Computed properties of P4As3I3 (C2/m)

P4As3I3 was built from Sb4As3I3 (C2/m; itself made from Sb2Te3 by substitution) by replacing Sb by P.

Method
Structure relaxed by PBE+D3(BJ) in the program VASP.

Computing times, on virtual CPUs of a shared server
Method | k-points | One run
PBE+D3(BJ) (VASP) | 9×5×9 | 2.2 min on 4 CPUs
r2SCAN (VASP) | 9×5×9 | 4.3 min on 6 CPUs
One run is the wall time to compute the 10-atom cell from scratch, at fixed geometry with those k-points, plus any analysis of its bands, orbitals and charges, which differs between methods.

An atom moved by 1.2 Å as the cell relaxed, so its bonds may not be those that it was built with. The cell's proportions changed by 42% as it relaxed. A machine-learned potential finds that this structure, once disturbed, distorts and gains at least 227 meV per atom. The density of states is a broadened average over interpolated bands, and can be 20% or more from the value at the Fermi level itself. The formation energy's elemental references include the I2 molecule and orthorhombic P.

Properties
Formation energy (eV/atom): PBE+D3(BJ) gives 0.192
Volume per atom (Å³): PBE+D3(BJ) gives 25.59
Density of states at E_F (states/eV per atom): PBE+D3(BJ) gives 0.29

It has no band gap in PBE+D3(BJ), and the states at the Fermi level are mainly I p, As p and P p. Local-orbital LDA in the program SIESTA has no result, as it relaxes the crystal to another structure.

Stability
In PBE+D3(BJ) it is unstable against its elements.

Structure
data_P4As3I3
_symmetry_space_group_name_H-M 'C2/m'
_symmetry_Int_Tables_number 12
_cell_length_a 21.227
_cell_length_b 3.749
_cell_length_c 6.73
_cell_angle_alpha 90
_cell_angle_beta 107.14
_cell_angle_gamma 90
loop_
_atom_site_label
_atom_site_fract_x
_atom_site_fract_y
_atom_site_fract_z
As1 0.3451 0 0.2437
As2 0 0.5 0.5
P1 0.0871 0 0.5462
P2 0.6114 0 0.3731
I1 0.2167 0 0.2269
I2 0 0 0